Relaxed structures: ScZrSi

One point defect at a time was put into ScZrSi: Sc vacancy; Zr-on-Sc antisite; O interstitial. The perfect cell has 24 atoms. Its lattice was held, and the atoms relaxed.

A neutral Sc vacancy in ScZrSi (P4/nmm), 24-atom cell, relaxed in r2SCAN:
{"group": "I4mm", "cell": {"a": 8.119, "c": 14.927}, "sites": [["Sc", "2a", 0, 0, 0.6754], ["Sc", "4b", 0, 0.5, 0.1744], ["Sc", "8c", 0.2491, 0.2491, 0.3235], ["Si", "2a", 0, 0, 0.3694], ["Si", "2a", 0, 0, 0.8662], ["Si", "4b", 0, 0.5, 0.362], ["Si", "8c", 0.2417, 0.2417, 0.6346], ["Zr", "8d", 0, 0.2485, 0.0046], ["Zr", "8d", 0, 0.2528, 0.4974]]}

A neutral Sc vacancy in ScZrSi (P4/nmm), 24-atom cell, relaxed in PBEsol:
{"group": "I4mm", "cell": {"a": 8.0, "c": 14.847}, "sites": [["Sc", "2a", 0, 0, 0.6763], ["Sc", "4b", 0, 0.5, 0.175], ["Sc", "8c", 0.2491, 0.2491, 0.3233], ["Si", "2a", 0, 0, 0.3664], ["Si", "2a", 0, 0, 0.8656], ["Si", "4b", 0, 0.5, 0.3623], ["Si", "8c", 0.2433, 0.2433, 0.6356], ["Zr", "8d", 0, 0.2491, 0.0035], ["Zr", "8d", 0, 0.2516, 0.4978]]}

A neutral Zr-on-Sc antisite in ScZrSi (P4/nmm), 24-atom cell, relaxed in r2SCAN:
{"group": "I4mm", "cell": {"a": 8.119, "c": 14.927}, "sites": [["Sc", "2a", 0, 0, 0.6754], ["Sc", "4b", 0, 0.5, 0.1758], ["Sc", "8c", 0.2487, 0.2487, 0.3244], ["Si", "2a", 0, 0, 0.3623], ["Si", "2a", 0, 0, 0.8633], ["Si", "4b", 0, 0.5, 0.3642], ["Si", "8c", 0.2474, 0.2474, 0.1366], ["Zr", "2a", 0, 0, 0.1747], ["Zr", "8d", 0, 0.2489, 0.5007], ["Zr", "8d", 0, 0.2508, 0.9994]]}

A neutral Zr-on-Sc antisite in ScZrSi (P4/nmm), 24-atom cell, relaxed in PBEsol:
{"group": "I4mm", "cell": {"a": 8.0, "c": 14.847}, "sites": [["Sc", "2a", 0, 0, 0.6758], ["Sc", "4b", 0, 0.5, 0.1764], ["Sc", "8c", 0.2482, 0.2482, 0.3236], ["Si", "2a", 0, 0, 0.3624], ["Si", "2a", 0, 0, 0.8626], ["Si", "4b", 0, 0.5, 0.3639], ["Si", "8c", 0.2473, 0.2473, 0.1368], ["Zr", "2a", 0, 0, 0.1759], ["Zr", "8d", 0, 0.2493, 0.5009], ["Zr", "8d", 0, 0.2504, 0.9993]]}

A neutral O interstitial in ScZrSi (P4/nmm), 24-atom cell, relaxed in r2SCAN:
{"group": "I4mm", "cell": {"a": 8.119, "c": 14.927}, "sites": [["O", "2a", 0, 0, 0.034], ["Sc", "2a", 0, 0, 0.1678], ["Sc", "2a", 0, 0, 0.6623], ["Sc", "4b", 0, 0.5, 0.1632], ["Sc", "8c", 0.2498, 0.2498, 0.8134], ["Si", "2a", 0, 0, 0.3532], ["Si", "2a", 0, 0, 0.8444], ["Si", "4b", 0, 0.5, 0.3516], ["Si", "8c", 0.2452, 0.2452, 0.6259], ["Zr", "8d", 0, 0.2476, 0.488], ["Zr", "8d", 0, 0.2548, 0.9873]]}

A neutral O interstitial in ScZrSi (P4/nmm), 24-atom cell, relaxed in PBEsol:
{"group": "I4mm", "cell": {"a": 8.0, "c": 14.847}, "sites": [["O", "2a", 0, 0, 0.0337], ["Sc", "2a", 0, 0, 0.1679], ["Sc", "2a", 0, 0, 0.664], ["Sc", "4b", 0, 0.5, 0.164], ["Sc", "8c", 0.2497, 0.2497, 0.8127], ["Si", "2a", 0, 0, 0.3521], ["Si", "2a", 0, 0, 0.8458], ["Si", "4b", 0, 0.5, 0.3512], ["Si", "8c", 0.2448, 0.2448, 0.626], ["Zr", "8d", 0, 0.2466, 0.4875], ["Zr", "8d", 0, 0.2563, 0.9877]]}
